Relaxed structures: Sn4SiGe3

In Sn4SiGe3, every Sn atom was replaced by Pd, Pt or Pb. Each began in the structure of Sn4SiGe3, and the atoms and the lattice relaxed within its symmetry.

Sn4SiGe3 (R3m), relaxed in r2SCAN (VASP):
{"group": "R3m", "cell": {"a": 4.306, "c": 42.551}, "sites": [["Ge", "3a", 0, 0, 0.505], ["Ge", "3a", 0, 0, 0.5628], ["Ge", "3a", 0, 0, 0.9947], ["Si", "3a", 0, 0, 0.3119], ["Sn", "3a", 0, 0, 0.057], ["Sn", "3a", 0, 0, 0.2506], ["Sn", "3a", 0, 0, 0.7508], ["Sn", "3a", 0, 0, 0.8172]]}

Sn4SiGe3 (R3m), relaxed in PBEsol (VASP):
{"group": "R3m", "cell": {"a": 4.287, "c": 42.54}, "sites": [["Ge", "3a", 0, 0, 0.0057], ["Ge", "3a", 0, 0, 0.4371], ["Ge", "3a", 0, 0, 0.4949], ["Si", "3a", 0, 0, 0.688], ["Sn", "3a", 0, 0, 0.1828], ["Sn", "3a", 0, 0, 0.2488], ["Sn", "3a", 0, 0, 0.7492], ["Sn", "3a", 0, 0, 0.9434]]}

Sn4SiGe3 (R3m), relaxed in SCAN (VASP):
{"group": "R3m", "cell": {"a": 4.299, "c": 42.636}, "sites": [["Ge", "3a", 0, 0, 0.505], ["Ge", "3a", 0, 0, 0.5628], ["Ge", "3a", 0, 0, 0.9946], ["Si", "3a", 0, 0, 0.3119], ["Sn", "3a", 0, 0, 0.057], ["Sn", "3a", 0, 0, 0.2506], ["Sn", "3a", 0, 0, 0.751], ["Sn", "3a", 0, 0, 0.8172]]}

Sn4SiGe3 (R3m), relaxed in MS1 (VASP):
{"group": "R3m", "cell": {"a": 4.299, "c": 42.696}, "sites": [["Ge", "3a", 0, 0, 0.0057], ["Ge", "3a", 0, 0, 0.4369], ["Ge", "3a", 0, 0, 0.4944], ["Si", "3a", 0, 0, 0.6883], ["Sn", "3a", 0, 0, 0.1828], ["Sn", "3a", 0, 0, 0.2491], ["Sn", "3a", 0, 0, 0.7494], ["Sn", "3a", 0, 0, 0.9433]]}

Sn4SiGe3 (R3m), relaxed in LDA (SIESTA):
{"group": "R3m", "cell": {"a": 4.275, "c": 42.306}, "sites": [["Ge", "3a", 0, 0, 0.0057], ["Ge", "3a", 0, 0, 0.437], ["Ge", "3a", 0, 0, 0.4951], ["Si", "3a", 0, 0, 0.6878], ["Sn", "3a", 0, 0, 0.1829], ["Sn", "3a", 0, 0, 0.249], ["Sn", "3a", 0, 0, 0.7491], ["Sn", "3a", 0, 0, 0.9433]]}

Pb4SiGe3 (R3m), unstable to distortion according to a learned potential, relaxed in PBEsol (VASP):
{"group": "R3m", "cell": {"a": 3.944, "c": 52.288}, "sites": [["Ge", "3a", 0, 0, 0.5165], ["Ge", "3a", 0, 0, 0.5623], ["Ge", "3a", 0, 0, 0.9884], ["Pb", "3a", 0, 0, 0.0425], ["Pb", "3a", 0, 0, 0.2556], ["Pb", "3a", 0, 0, 0.7581], ["Pb", "3a", 0, 0, 0.8198], ["Si", "3a", 0, 0, 0.3069]]}

Pb4SiGe3 (R3m), unstable to distortion according to a learned potential, relaxed in SCAN (VASP):
{"group": "R3m", "cell": {"a": 4.002, "c": 51.828}, "sites": [["Ge", "3a", 0, 0, 0.0118], ["Ge", "3a", 0, 0, 0.4375], ["Ge", "3a", 0, 0, 0.484], ["Pb", "3a", 0, 0, 0.1793], ["Pb", "3a", 0, 0, 0.242], ["Pb", "3a", 0, 0, 0.7452], ["Pb", "3a", 0, 0, 0.9571], ["Si", "3a", 0, 0, 0.693]]}

Pb4SiGe3 (R3m), unstable to distortion according to a learned potential, relaxed in MS1 (VASP):
{"group": "R3m", "cell": {"a": 4.006, "c": 51.628}, "sites": [["Ge", "3a", 0, 0, 0.5158], ["Ge", "3a", 0, 0, 0.5627], ["Ge", "3a", 0, 0, 0.9885], ["Pb", "3a", 0, 0, 0.0433], ["Pb", "3a", 0, 0, 0.255], ["Pb", "3a", 0, 0, 0.7571], ["Pb", "3a", 0, 0, 0.8203], ["Si", "3a", 0, 0, 0.3073]]}

Pb4SiGe3 (R3m), unstable to distortion according to a learned potential, relaxed in LDA (SIESTA):
{"group": "R3m", "cell": {"a": 3.94, "c": 51.912}, "sites": [["Ge", "3a", 0, 0, 0.5161], ["Ge", "3a", 0, 0, 0.5623], ["Ge", "3a", 0, 0, 0.9886], ["Pb", "3a", 0, 0, 0.0429], ["Pb", "3a", 0, 0, 0.2555], ["Pb", "3a", 0, 0, 0.758], ["Pb", "3a", 0, 0, 0.8195], ["Si", "3a", 0, 0, 0.307]]}

Pt4SiGe3 (R3m), held on the lattice of Sn4SiGe3, relaxed in r2SCAN (VASP) (doubtful: a control may not isolate what it is meant to, or may not be quite as described):
{"group": "R3m", "cell": {"a": 4.306, "c": 42.552}, "sites": [["Ge", "3a", 0, 0, 0.4397], ["Ge", "3a", 0, 0, 0.6228], ["Ge", "3a", 0, 0, 0.9883], ["Pt", "3a", 0, 0, 0.0539], ["Pt", "3a", 0, 0, 0.3198], ["Pt", "3a", 0, 0, 0.6884], ["Pt", "3a", 0, 0, 0.7591], ["Si", "3a", 0, 0, 0.378]]}

Pt4SiGe3 (R3m), held on the lattice of Sn4SiGe3, relaxed in PBEsol (VASP) (doubtful: a control may not isolate what it is meant to, or may not be quite as described):
{"group": "R3m", "cell": {"a": 4.287, "c": 42.54}, "sites": [["Ge", "3a", 0, 0, 0.0107], ["Ge", "3a", 0, 0, 0.3768], ["Ge", "3a", 0, 0, 0.5607], ["Pt", "3a", 0, 0, 0.2419], ["Pt", "3a", 0, 0, 0.3115], ["Pt", "3a", 0, 0, 0.6804], ["Pt", "3a", 0, 0, 0.9457], ["Si", "3a", 0, 0, 0.6222]]}

Pt4SiGe3 (R3m), held on the lattice of Sn4SiGe3, relaxed in SCAN (VASP) (doubtful: a control may not isolate what it is meant to, or may not be quite as described):
{"group": "R3m", "cell": {"a": 4.299, "c": 42.636}, "sites": [["Ge", "3a", 0, 0, 0.0101], ["Ge", "3a", 0, 0, 0.3758], ["Ge", "3a", 0, 0, 0.5615], ["Pt", "3a", 0, 0, 0.2418], ["Pt", "3a", 0, 0, 0.3112], ["Pt", "3a", 0, 0, 0.6799], ["Pt", "3a", 0, 0, 0.9469], ["Si", "3a", 0, 0, 0.6228]]}

Pt4SiGe3 (R3m), held on the lattice of Sn4SiGe3, relaxed in MS1 (VASP) (doubtful: a control may not isolate what it is meant to, or may not be quite as described):
{"group": "R3m", "cell": {"a": 4.299, "c": 42.698}, "sites": [["Ge", "3a", 0, 0, 0.4389], ["Ge", "3a", 0, 0, 0.6238], ["Ge", "3a", 0, 0, 0.9898], ["Pt", "3a", 0, 0, 0.0537], ["Pt", "3a", 0, 0, 0.3202], ["Pt", "3a", 0, 0, 0.6884], ["Pt", "3a", 0, 0, 0.7573], ["Si", "3a", 0, 0, 0.3778]]}

Pt4SiGe3 (R3m), held on the lattice of Sn4SiGe3, relaxed in LDA (SIESTA) (doubtful: a control may not isolate what it is meant to, or may not be quite as described):
{"group": "R3m", "cell": {"a": 4.275, "c": 42.308}, "sites": [["Ge", "3a", 0, 0, 0.4393], ["Ge", "3a", 0, 0, 0.623], ["Ge", "3a", 0, 0, 0.9894], ["Pt", "3a", 0, 0, 0.0544], ["Pt", "3a", 0, 0, 0.3199], ["Pt", "3a", 0, 0, 0.6887], ["Pt", "3a", 0, 0, 0.7575], ["Si", "3a", 0, 0, 0.3779]]}
